Computed properties of Rh8Al (I4/mmm)

The starting structure is a calculated one from the Open Quantum Materials Database.

Our DFT code relaxed the cell in r2SCAN, with our DFT code's soft PAW datasets, plane waves to 500 eV, Gaussian smearing of 0.1 eV. That geometry also served for the hybrid HSE06 (our DFT code). A copy was also relaxed with PBEsol (our DFT code) and the machine-learned potential PET-OMAD-S.

Computing times, on virtual CPUs of a shared AMD EPYC server
Method | k-points | One run
r2SCAN (our DFT code) | 9×9×9 | 66 s on 1 CPU
r2SCAN (VASP) | 9×9×9 | not given
PBEsol (our DFT code) | 9×9×9 | 46 s on 1 CPU
r2SCAN+D3(BJ) (our DFT code) | 9×9×9 | 40 s on 1 CPU
HSE06 (our DFT code) | 9×9×9 | 41 s on 16 CPUs
PET-OMAD-S | n/a | under 1 s on 1 CPU
One run is the wall time to compute the 9-atom cell from scratch, at fixed geometry with those k-points, plus any analysis of its bands, orbitals and charges, which differs between methods.

HSE06 tends to make a metal's bands too wide and its moments too large, so a GGA is often nearer to measurement. The density of states is a broadened average over interpolated bands, and can be 20% or more from the value at the Fermi level itself.

The crystal is tetragonal (I4/mmm). Its primitive cell in extended XYZ format, in Å:
9
Lattice="-4.0279 4.0279 1.9042 4.0279 -4.0279 1.9042 4.0279 4.0279 -1.9042" pbc="T T T"
Al 0 0 0
Rh 2.681 2.681 0
Rh 1.347 1.347 1.904
Rh 1.347 -1.347 1.904
Rh -1.347 1.347 1.904
Rh 2.673 0 0
Rh 5.383 0 0
Rh 0 2.673 0
Rh 0 5.383 0

Property | r2SCAN | HSE06 | PBEsol | PET-OMAD-S
Formation energy (eV/atom) | −0.185 | n/a | −0.173 | −0.190
Volume per atom (Å³) | 13.73 | n/a | 13.54 | 13.49
Bulk modulus (GPa) | n/a | n/a | 270 | 253
Density of states at E_F (states/eV per atom) | 1.43 | 1.11 | 1.44 | n/a
Shear modulus (GPa) | n/a | n/a | 128 | 143
Debye temperature from elasticity (K) | n/a | n/a | 464 | 488
Highest phonon at Γ (cm⁻¹) | n/a | n/a | 292 | 299

It has no band gap in r2SCAN, and the states at the Fermi level are mainly Rh d. It has none in HSE06 either.

At 0 K, PBEsol finds no imaginary vibration at the zone centre.